Computed properties of Ti3Mo2Rh (P4/mmm)

Ti3Mo2Rh was built from Ta3Mo2Rh (P4/mmm) by replacing Ta by Ti.

Structure relaxed by r2SCAN in our DFT code. Relaxed separately: PBEsol (our DFT code).

Computing times, on virtual CPUs of a shared AMD EPYC server
Method | k-points | One run
r2SCAN (our DFT code) | 12×12×4 | 33 s on 1 CPU
PBEsol (our DFT code) | 12×12×4 | 30 s on 1 CPU
rSCAN (GPAW) | 12×12×4 | not given
HSE06 (our DFT code) | 10×10×3 | 33 s on 4 CPUs
HSEsol+SOC (our DFT code) | 10×10×3 | 1.7 min on 12 CPUs
One run is the wall time to compute the 6-atom cell from scratch, at fixed geometry with those k-points, plus any analysis of its bands, orbitals and charges, which differs between methods.

The plasma energy is the unscreened one, from the bands' slopes on the Fermi surface, which was sampled on a fine grid of its own, and not on the k-mesh. It is not the plasmon's energy, which is shifted by transitions between bands. Among metals that have been measured, Drude fits to optical data mostly come within 10% of such values for simple and noble metals. They are up to about 40% lower for transition metals and their compounds, and lower still for strongly correlated ones. The mean over directions is a root mean square, and can be far from the value in any one direction: here the values in the basal plane and along c differ by a factor of up to 1.5. The resistivity is only the part that phonons cause in a perfect, ordered crystal, by the Boltzmann equation with harmonic phonons and no thermal expansion. In tests, half of 74 compounds measured 1.1 to 2 times r2SCAN's value, or 1.2 to 2.1 times PBEsol's, in part from their defects. A quarter measured more, carbides often several times as much, and a few about a third less than was computed. The mean over directions is the inverse of the mean conductivity, and is near a polycrystal's value.

Formation energy (eV/atom): r2SCAN gives −0.371, PBEsol gives −0.367
Volume per atom (Å³): r2SCAN gives 15.32, PBEsol gives 14.96
Resistivity from phonons at 300 K (mean over directions), in μΩ cm: r2SCAN gives 25.4, PBEsol gives 20.7
Drude plasma energy (mean over directions), in eV: r2SCAN gives 5.58, PBEsol gives 5.63

It has no band gap in r2SCAN, and the states at the Fermi level are mainly Ti d and Mo d. It has none in HSE06 or HSEsol+SOC either.

At 0 K, r2SCAN finds no imaginary vibration in a supercell of 192 atoms.

Tetragonal, P4/mmm (No. 123), with a = 3.118 Å, c = 9.455 Å
Mo 2h (1/2, 1/2, 0.168)
Rh 1d (1/2, 1/2, 1/2)
Ti 1a (0, 0, 0), 2g (0, 0, 0.333)